Crystal record: AgCuGa2 (I4/mmm)

AgCuGa2 was built from AgCuZn2 (I4/mmm) by replacing Zn by Ga.

Structure relaxed by r2SCAN in our DFT code. Relaxed separately: PBEsol (our DFT code).

Computing times, on virtual CPUs of a shared AMD EPYC server
Method | k-points | One run
r2SCAN (our DFT code) | 13×13×13 | 61 s on 1 CPU
PBEsol (our DFT code) | 13×13×13 | 33 s on 1 CPU
r2SCAN+D3(BJ)-ATM (our DFT code) | 13×13×13 | 30 s on 1 CPU
r2SCAN-L (VASP) | 13×13×13 | not given
HSE06 (our DFT code) | 11×11×11 | 36 s on 8 CPUs
HISS (our DFT code) | 11×11×11 | 35 s on 8 CPUs
One run is the wall time to compute the 4-atom cell from scratch, at fixed geometry with those k-points, plus any analysis of its bands, orbitals and charges, which differs between methods.

A machine-learned potential finds that this structure, once disturbed, distorts and gains at least 36 meV per atom. The plasma energy is the unscreened one, from the bands' slopes on the Fermi surface, which was sampled on a fine grid of its own, and not on the k-mesh. It is not the plasmon's energy, which is shifted by transitions between bands. Among metals that have been measured, Drude fits to optical data mostly come within 10% of such values for simple and noble metals. They are up to about 40% lower for transition metals and their compounds, and lower still for strongly correlated ones. The mean over directions is a root mean square. The product ρλ of resistivity and mean free path follows from the Fermi surface alone, which was sampled on a fine grid of its own, and not on the k-mesh. It assumes one mean free path λ for all electrons, and gives neither ρ nor λ by itself. The smaller it is, the less resistivity a thin film's or wire's surfaces add. As a guide to real films it is rough: among metals that have been measured, fits to resistivity against thickness match it for some, and are larger for most, at times tenfold. The mean over directions is a harmonic one.

The crystal is tetragonal (I4/mmm). Its primitive cell in extended XYZ format, in Å:
4
Lattice="-1.9543 1.9543 3.9987 1.9543 -1.9543 3.9987 1.9543 1.9543 -3.9987" pbc="T T T"
Cu 0 0 0
Ga 0 1.954 1.999
Ga 1.954 0 1.999
Ag 0 0 3.999

Formation energy (eV/atom): r2SCAN gives 0.087, PBEsol gives 0.022
Volume per atom (Å³): r2SCAN gives 15.27, PBEsol gives 15.00
Drude plasma energy (mean over directions), in eV: r2SCAN gives 9.34, PBEsol gives 9.31
Resistivity times mean free path, ρλ (mean over directions), in 10⁻¹⁶ Ω m²: r2SCAN gives 7.32, PBEsol gives 7.14

It has no band gap in r2SCAN. It has none in HSE06 or HISS either. The machine-learned potential PET-MAD-S 1.6 has no result, as it relaxes the parent to another structure.

At 0 K, PBEsol finds almost no stiffness against one strain. In r2SCAN it is unstable against its elements.